Crystal record: MgZrGa6 (P4/mmm)

The starting structure is a calculated one from the Alexandria database (agm005765599).

How was it computed?
Structure relaxed by r2SCAN in a DFT program. Relaxed separately: PBEsol and the machine-learned potential MACE-MPA-0.

Computing times, on virtual CPUs of a shared AMD EPYC server
Method | k-points | One run
r2SCAN | 7×7×10 | 68 s on 1 CPU
PBEsol | 7×7×10 | 35 s on 1 CPU
r2SCAN+D3(BJ) | 7×7×10 | 36 s on 1 CPU
HSE06 | 6×6×8 | 58 s on 6 CPUs
MACE-MPA-0 | n/a | under 1 s on 1 CPU
One run is the wall time to compute the 8-atom cell from scratch, at fixed geometry with those k-points, plus any analysis of its bands, orbitals and charges, which differs between methods.

The resistivity is only the part that phonons cause in a perfect, ordered crystal, by the Boltzmann equation with harmonic phonons and no thermal expansion. In tests, half of 74 compounds measured 1.1 to 2 times r2SCAN's value, or 1.2 to 2.1 times PBEsol's, in part from their defects. A quarter measured more, carbides often several times as much, and a few about a third less than was computed. The mean over directions is the inverse of the mean conductivity, and is near a polycrystal's value.

What does the calculation predict?
Property | Method and value
Formation energy (eV/atom) | r2SCAN gives −0.250, PBEsol gives −0.291, MACE-MPA-0 gives −0.254
Volume per atom (Å³) | r2SCAN gives 17.20, PBEsol gives 17.00, MACE-MPA-0 gives 17.79
Resistivity from phonons at 300 K (mean over directions), in μΩ cm | r2SCAN gives 20.7, PBEsol gives 20.1
Bulk modulus (GPa) | PBEsol gives 81, MACE-MPA-0 gives 74

It has no band gap in r2SCAN, and the states at the Fermi level are mainly Ga p and Zr d. It has none in HSE06 either.

What is known of its stability?
At 0 K, r2SCAN finds no imaginary vibration in a supercell of 96 atoms.

Where are the atoms?
data_MgZrGa6
_symmetry_space_group_name_H-M 'P4/mmm'
_symmetry_Int_Tables_number 123
_cell_length_a 5.853
_cell_length_b 5.853
_cell_length_c 4.017
_cell_angle_alpha 90
_cell_angle_beta 90
_cell_angle_gamma 90
loop_
_atom_site_label
_atom_site_fract_x
_atom_site_fract_y
_atom_site_fract_z
Mg1 0 0 0
Ga1 0 0.5 0
Ga2 0.246 0.246 0.5
Zr1 0.5 0.5 0